Relaxed structures: WSTe

A uniaxial stress strained WSTe along [010]. Positive strain is tensile. Indices refer to the conventional cell of the ordered crystal (Pm). The atoms and the rest of the lattice relaxed, so that the only stress is the imposed one.

WSTe (Pm), relaxed in r2SCAN+D3(BJ) (VASP):
{"group": "Pm", "cell": {"a": 5.91, "b": 3.332, "c": 13.565, "beta": 90.27}, "sites": [["S", "1a", 0.1596, 0, 0.4017], ["S", "1a", 0.6784, 0, 0.1086], ["S", "1b", 0.6566, 0.5, 0.359], ["S", "1b", 0.8408, 0.5, 0.927], ["Te", "1a", 0.3391, 0, 0.8649], ["Te", "1a", 0.822, 0, 0.6426], ["Te", "1b", 0.1813, 0.5, 0.172], ["Te", "1b", 0.3161, 0.5, 0.606], ["W", "1a", 0.0577, 0, 0.0223], ["W", "1a", 0.5566, 0, 0.4787], ["W", "1b", 0.4616, 0.5, 0.0141], ["W", "1b", 0.9301, 0.5, 0.4935]]}

WSTe (Pm), -1% uniaxial strain along [010], relaxed in r2SCAN+D3(BJ) (VASP):
{"group": "Pm", "cell": {"a": 5.918, "b": 3.299, "c": 13.631, "beta": 90.23}, "sites": [["S", "1a", 0.1609, 0, 0.4017], ["S", "1a", 0.6784, 0, 0.1088], ["S", "1b", 0.6582, 0.5, 0.3593], ["S", "1b", 0.84, 0.5, 0.9267], ["Te", "1a", 0.3377, 0, 0.8649], ["Te", "1a", 0.8211, 0, 0.6425], ["Te", "1b", 0.1821, 0.5, 0.1717], ["Te", "1b", 0.3151, 0.5, 0.6061], ["W", "1a", 0.0571, 0, 0.022], ["W", "1a", 0.5572, 0, 0.479], ["W", "1b", 0.4613, 0.5, 0.0142], ["W", "1b", 0.931, 0.5, 0.4936]]}

WSTe (Pm), -1% uniaxial strain along [010], relaxed in PBE+D3(BJ) (VASP):
{"group": "Pm", "cell": {"a": 5.904, "b": 3.275, "c": 13.197, "beta": 90.31}, "sites": [["S", "1a", 0.1604, 0, 0.3989], ["S", "1a", 0.6817, 0, 0.1131], ["S", "1b", 0.6589, 0.5, 0.3534], ["S", "1b", 0.8397, 0.5, 0.922], ["Te", "1a", 0.3368, 0, 0.859], ["Te", "1a", 0.8177, 0, 0.649], ["Te", "1b", 0.1862, 0.5, 0.1776], ["Te", "1b", 0.3137, 0.5, 0.6101], ["W", "1a", 0.0561, 0, 0.022], ["W", "1a", 0.5538, 0, 0.4778], ["W", "1b", 0.4653, 0.5, 0.0142], ["W", "1b", 0.9298, 0.5, 0.4935]]}

WSTe (Pm), -2% uniaxial strain along [010], relaxed in r2SCAN+D3(BJ) (VASP):
{"group": "Pm", "cell": {"a": 5.928, "b": 3.265, "c": 13.69, "beta": 90.08}, "sites": [["S", "1a", 0.1601, 0, 0.4017], ["S", "1a", 0.6806, 0, 0.1089], ["S", "1b", 0.6579, 0.5, 0.3596], ["S", "1b", 0.8419, 0.5, 0.9263], ["Te", "1a", 0.3394, 0, 0.8649], ["Te", "1a", 0.8174, 0, 0.6425], ["Te", "1b", 0.1845, 0.5, 0.1715], ["Te", "1b", 0.3111, 0.5, 0.6063], ["W", "1a", 0.0588, 0, 0.0216], ["W", "1a", 0.5554, 0, 0.4793], ["W", "1b", 0.4637, 0.5, 0.0144], ["W", "1b", 0.9294, 0.5, 0.4936]]}

WSTe (Pm), -2% uniaxial strain along [010], relaxed in PBE+D3(BJ) (VASP):
{"group": "Pm", "cell": {"a": 5.916, "b": 3.242, "c": 13.255, "beta": 90.16}, "sites": [["S", "1a", 0.1578, 0, 0.3988], ["S", "1a", 0.6864, 0, 0.1132], ["S", "1b", 0.6566, 0.5, 0.3538], ["S", "1b", 0.843, 0.5, 0.9218], ["Te", "1a", 0.3411, 0, 0.8591], ["Te", "1a", 0.8121, 0, 0.6488], ["Te", "1b", 0.1899, 0.5, 0.1774], ["Te", "1b", 0.3075, 0.5, 0.6102], ["W", "1a", 0.0594, 0, 0.0214], ["W", "1a", 0.5499, 0, 0.4781], ["W", "1b", 0.4698, 0.5, 0.0146], ["W", "1b", 0.9263, 0.5, 0.4934]]}

WSTe (Pm), -3% uniaxial strain along [010], relaxed in r2SCAN+D3(BJ) (VASP):
{"group": "Pm", "cell": {"a": 5.941, "b": 3.232, "c": 13.74, "beta": 90.03}, "sites": [["S", "1a", 0.1586, 0, 0.4016], ["S", "1a", 0.684, 0, 0.1091], ["S", "1b", 0.6566, 0.5, 0.3598], ["S", "1b", 0.8435, 0.5, 0.926], ["Te", "1a", 0.3415, 0, 0.8649], ["Te", "1a", 0.8137, 0, 0.6424], ["Te", "1b", 0.1873, 0.5, 0.1713], ["Te", "1b", 0.3071, 0.5, 0.6064], ["W", "1a", 0.0606, 0, 0.0211], ["W", "1a", 0.5531, 0, 0.4796], ["W", "1b", 0.4667, 0.5, 0.0147], ["W", "1b", 0.9273, 0.5, 0.4936]]}

WSTe (Pm), -3% uniaxial strain along [010], relaxed in PBE+D3(BJ) (VASP):
{"group": "Pm", "cell": {"a": 5.932, "b": 3.209, "c": 13.311, "beta": 90.02}, "sites": [["S", "1a", 0.1561, 0, 0.3988], ["S", "1a", 0.6905, 0, 0.1133], ["S", "1b", 0.655, 0.5, 0.3541], ["S", "1b", 0.8454, 0.5, 0.9216], ["Te", "1a", 0.3446, 0, 0.8591], ["Te", "1a", 0.8073, 0, 0.6486], ["Te", "1b", 0.193, 0.5, 0.1772], ["Te", "1b", 0.302, 0.5, 0.6103], ["W", "1a", 0.0621, 0, 0.0209], ["W", "1a", 0.5466, 0, 0.4784], ["W", "1b", 0.4737, 0.5, 0.015], ["W", "1b", 0.9237, 0.5, 0.4932]]}

WSTe (Pm), -3% uniaxial strain along [010], other dimensions held, relaxed in r2SCAN+D3(BJ) (VASP):
{"group": "Pm", "cell": {"a": 5.908, "b": 3.232, "c": 13.568, "beta": 90.32}, "sites": [["S", "1a", 0.1616, 0, 0.4007], ["S", "1a", 0.6807, 0, 0.1104], ["S", "1b", 0.6595, 0.5, 0.358], ["S", "1b", 0.8383, 0.5, 0.9244], ["Te", "1a", 0.3358, 0, 0.863], ["Te", "1a", 0.8193, 0, 0.6447], ["Te", "1b", 0.1847, 0.5, 0.1731], ["Te", "1b", 0.3132, 0.5, 0.6078], ["W", "1a", 0.0563, 0, 0.0211], ["W", "1a", 0.5567, 0, 0.4793], ["W", "1b", 0.4625, 0.5, 0.0144], ["W", "1b", 0.9314, 0.5, 0.4938]]}

WSTe (Pm), -3% uniaxial strain along [010], other dimensions held, relaxed in PBE+D3(BJ) (VASP):
{"group": "Pm", "cell": {"a": 5.894, "b": 3.209, "c": 13.135, "beta": 90.28}, "sites": [["S", "1a", 0.1589, 0, 0.3977], ["S", "1a", 0.6869, 0, 0.115], ["S", "1b", 0.6582, 0.5, 0.3519], ["S", "1b", 0.8405, 0.5, 0.9197], ["Te", "1a", 0.3393, 0, 0.8573], ["Te", "1a", 0.8126, 0, 0.6511], ["Te", "1b", 0.1901, 0.5, 0.1791], ["Te", "1b", 0.3082, 0.5, 0.6116], ["W", "1a", 0.0576, 0, 0.021], ["W", "1a", 0.5503, 0, 0.4779], ["W", "1b", 0.4697, 0.5, 0.0149], ["W", "1b", 0.9276, 0.5, 0.4935]]}
